Sc4InN5 (I4/m)

The starting structure is that of ScN (Fm-3m), with 1/5 of the Sc replaced by In in one ordered arrangement.

PBE: plane-wave DFT (Quantum ESPRESSO), gave the structure
PET-OMAD-S: machine-learned potential, relaxed for itself
LDA: plane-wave DFT (VASP), at the PBE geometry

Computing times, on virtual CPUs of a shared server
Method | k-points | One run
PBE (Quantum ESPRESSO) | 6×6×6 | 4.3 min on 4 CPUs
LDA (VASP) | 6×6×6 | not given
PET-OMAD-S | n/a | under 1 s on 1 CPU
One run is the wall time to compute the 10-atom cell from scratch, at fixed geometry with those k-points, plus any analysis of its bands, orbitals and charges, which differs between methods.

Tetragonal, I4/m (No. 87), with a = 7.207 Å, c = 4.545 Å
N 2b (0, 0, 1/2), 8h (0.107, 0.310, 0)
Sc 8h (0.400, 0.200, 0)
In 2a (0, 0, 0)

Sc has 6 N at 2.19 to 2.30 Å; In has 6 N at 2.27 to 2.36 Å.

Property | PBE | PET-OMAD-S | LDA
Band gap (eV) | 1.01 | n/a | 0.88
Formation energy (eV/atom) | −1.457 | −1.620 | n/a
Volume per atom (Å³) | 11.80 | 11.42 | n/a
Bulk modulus (GPa) | n/a | 197 | n/a
Harmonic-mean electron mass (m_e) | 0.564 | n/a | 0.571
Harmonic-mean hole mass (m_e) | 0.44 | n/a | 0.43

In PBE the gap is indirect; the valence edge is mainly N p; the conduction edge is mainly Sc d.

At 0 K, PET-OMAD-S finds no imaginary vibration in a supercell of 80 atoms.